Relaxed structures: GaAl5As6

In GaAl5As6, every Ga atom was replaced by B or In. Each began in the structure of GaAl5As6, and the atoms and the lattice relaxed within its symmetry.

InAl5As6 (Pmm2), held on the lattice of GaAl5As6, relaxed in PBEsol (VASP):
{"group": "Pmm2", "cell": {"a": 4.017, "b": 12.058, "c": 5.672}, "sites": [["Al", "1a", 0, 0, 0.9984], ["Al", "2g", 0, 0.3271, 0.0006], ["Al", "2h", 0.5, 0.1623, 0.4997], ["As", "1b", 0, 0.5, 0.7824], ["As", "1c", 0.5, 0, 0.2448], ["As", "2g", 0, 0.1642, 0.7451], ["As", "2h", 0.5, 0.3226, 0.2421], ["In", "1d", 0.5, 0.5, 0.4994]]}
